Computed properties of RbCsMg2F6 (P4/mmm)

RbCsMg2F6 was modelled from RbKHg2F6 (P4/mmm; itself made from KHgF3 by substitution) by replacing Hg by Mg, then replacing K by Cs.

Method
VASP relaxed the cell in PBEsol, with PBE PAW potentials (F, Mg, Rb_sv, Cs_sv), a 520 eV cutoff, Gaussian smearing of 0.02 eV. That geometry also served for the hybrid PBE0@PBE (GPAW) and r2SCAN (Quantum ESPRESSO). A copy was also relaxed with the machine-learned potential PET-MAD-S 1.6.

Computing times, on virtual CPUs of a shared server
Method | k-points | One run
PBEsol (VASP) | 6×6×3 | not given
r2SCAN (Quantum ESPRESSO) | 6×6×3 | 6 min on 2 CPUs
PBE0@PBE (GPAW) | 4×4×2 | not given
PET-MAD-S 1.6 | n/a | under 1 s on 1 CPU
One run is the wall time to compute the 10-atom cell from scratch, at fixed geometry with those k-points, plus any analysis of its bands, orbitals and charges, which differs between methods.

Properties
Band gap (eV): PBEsol gives 7.02, PBE0@PBE gives 10.03, r2SCAN gives 8.16
Formation energy (eV/atom): PBEsol gives −3.261, PET-MAD-S 1.6 gives −3.520
Volume per atom (Å³): PBEsol gives 13.94, PET-MAD-S 1.6 gives 14.08
Bulk modulus (GPa): PET-MAD-S 1.6 gives 74
Harmonic-mean electron mass (m_e): PBEsol gives 0.445, r2SCAN gives 0.452

In PBEsol the gap is nearly direct; the valence edge is mainly F p; the conduction edge is mainly Mg s and F s.

Stability
At 0 K, PET-MAD-S 1.6 finds no imaginary vibration in a supercell of 40 atoms.

Structure
The crystal is tetragonal (P4/mmm). Its primitive cell in POSCAR format:
RbCsMg2F6
1.0
-4.1149 0 0
0 -4.1149 0
0 0 8.2331
F Cs Rb Mg
6 1 1 2
Direct
0.5 0.5 0
0 0.5 0.2584
0.5 0 0.2584
0.5 0.5 0.5
0 0.5 0.7416
0.5 0 0.7416
0 0 0
0 0 0.5
0.5 0.5 0.2552
0.5 0.5 0.7448

Mg has 6 F at 2.02 to 2.10 Å.